Relaxed structures: VWN2

Films of VWN2 with (100) faces were cut to different thicknesses. Each has the bulk's composition, and bare surfaces. Indices refer to the conventional cell of the ordered crystal (Imm2). On the hexagonal axes of the simpler crystal in which V and W aren't told apart, (100) is of the type {11-20}. The in-plane lattice was held at the bulk's, and all atoms relaxed.

The (100) surface of VWN2 (Imm2), 4.2 Å film, relaxed in PBEsol (VASP):
12
Lattice="4.8326 0 0 0 5.4732 0 0 0 15.8024" pbc="T T F"
W 2.289 0 6.623
N 0.87 1.375 6.582
N 0.87 4.098 6.582
V 2.328 2.737 6.685
V 0.007 0 7.901
N 3.278 1.374 7.901
W 0.056 2.737 7.901
N 3.278 4.099 7.901
V 2.328 2.737 9.118
W 2.289 0 9.18
N 0.87 1.375 9.22
N 0.87 4.098 9.22

The (100) surface of VWN2 (Imm2), 5.6 Å film, relaxed in PBEsol (VASP):
16
Lattice="4.8326 0 0 0 5.4732 0 0 0 17.2036" pbc="T T F"
W 2.293 0 6.627
N 0.889 1.372 6.593
N 0.889 4.101 6.593
V 2.32 2.737 6.671
W 0.016 2.737 7.846
V 4.826 0 7.885
N 3.243 1.368 7.879
N 3.243 4.106 7.879
N 0.827 1.369 9.325
V 2.41 2.737 9.319
N 0.827 4.104 9.325
W 2.432 0 9.358
V 4.736 0 10.533
N 3.305 1.364 10.611
W 4.71 2.737 10.576
N 3.305 4.109 10.611

The (100) surface of VWN2 (Imm2), 7.0 Å film, relaxed in PBEsol (VASP):
20
Lattice="4.8326 0 0 0 5.4732 0 0 0 18.6049" pbc="T T F"
W 2.299 0 6.6
N 0.89 1.37 6.595
N 0.89 4.103 6.595
V 2.325 2.737 6.655
V 4.821 0 7.879
N 3.239 1.369 7.898
W 0.013 2.737 7.852
N 3.239 4.104 7.898
W 2.429 0 9.302
N 0.799 1.371 9.302
V 2.426 2.737 9.302
N 0.799 4.103 9.302
V 4.821 0 10.725
N 3.239 1.369 10.707
N 3.239 4.104 10.707
W 0.013 2.737 10.753
W 2.299 0 12.005
N 0.89 1.37 12.01
V 2.325 2.737 11.95
N 0.89 4.103 12.01

The (100) surface of VWN2 (Imm2), 8.4 Å film, relaxed in PBEsol (VASP):
24
Lattice="4.8326 0 0 0 5.4732 0 0 0 20.0061" pbc="T T F"
W 2.301 0 6.613
N 0.893 1.37 6.591
N 0.893 4.104 6.591
V 2.326 2.737 6.661
W 0.01 2.737 7.835
V 4.82 0 7.876
N 3.239 1.37 7.904
N 3.239 4.103 7.904
W 2.421 0 9.319
N 0.801 1.368 9.304
V 2.419 2.737 9.316
N 0.801 4.105 9.304
V 0.003 0 10.69
N 3.217 1.368 10.702
W 0.005 2.737 10.687
N 3.217 4.105 10.702
N 0.823 1.367 12.102
V 2.403 2.737 12.13
N 0.823 4.107 12.102
W 2.427 0 12.171
V 4.742 0 13.345
N 3.309 1.367 13.415
W 4.717 2.737 13.393
N 3.309 4.106 13.415
